Crystal record: Zn3PtGa4 (P4/mmm)

Zn3PtGa4 was built from Ir3PtGa4 (P4/mmm) by replacing Ir by Zn.

We optimised the atoms and lattice with plane-wave r2SCAN in our DFT code, keeping the symmetry. For comparison we relaxed it with the hybrid HSE06 (our DFT code), PBEsol (our DFT code) and the machine-learned potential PET-OMat-S.

Computing times, on virtual CPUs of a shared AMD EPYC server
Method | k-points | One run
r2SCAN (our DFT code) | 14×14×3 | 49 s on 1 CPU
r2SCAN (GPAW) | 14×14×3 | not given
PBEsol (our DFT code) | 14×14×3 | 34 s on 1 CPU
r2SCAN+SOC (our DFT code) | 14×14×3 | 51 s on 2 CPUs
HISS+SOC (our DFT code) | 11×11×3 | 84 s on 16 CPUs
HSE06 (our DFT code) | 11×11×3 | 27 s on 8 CPUs
PET-OMat-S | n/a | under 1 s on 1 CPU
One run is the wall time to compute the 8-atom cell from scratch, at fixed geometry with those k-points, plus any analysis of its bands, orbitals and charges, which differs between methods.

A machine-learned potential finds that this structure, once disturbed, distorts and gains at least 45 meV per atom. HSE06 tends to make a metal's bands too wide and its moments too large, so a GGA is often nearer to measurement. The density of states is a broadened average over interpolated bands, and can be 20% or more from the value at the Fermi level itself.

The crystal is tetragonal (P4/mmm). Its primitive cell in fractional coordinates:
a, b, c = 2.834, 2.834, 15.645 Å; α, β, γ = 90°, 90°, 90°
Ga 0.5 0.5 0.1276
Ga 0.5 0.5 0.8724
Ga 0.5 0.5 0.3831
Ga 0.5 0.5 0.6169
Zn 0 0 0
Zn 0 0 0.257
Zn 0 0 0.743
Pt 0 0 0.5

Formation energy (eV/atom): r2SCAN gives −0.034, HSE06 gives −0.103, PBEsol gives −0.078, PET-OMat-S gives −0.080
Volume per atom (Å³): r2SCAN gives 15.71, HSE06 gives 16.25, PBEsol gives 15.60, PET-OMat-S gives 16.59
Density of states at E_F (states/eV per atom): r2SCAN gives 0.35, HSE06 gives 0.32, PBEsol gives 0.38
Highest phonon at Γ (cm⁻¹): PBEsol gives 180, PET-OMat-S gives 164

It has no band gap in r2SCAN. It has none in HISS+SOC or HSE06 either. VdW-DF2 in the program VASP disagrees on the volume per atom, giving 21.46 Å³.

At 0 K, PBEsol finds a vibration that is very soft or unstable.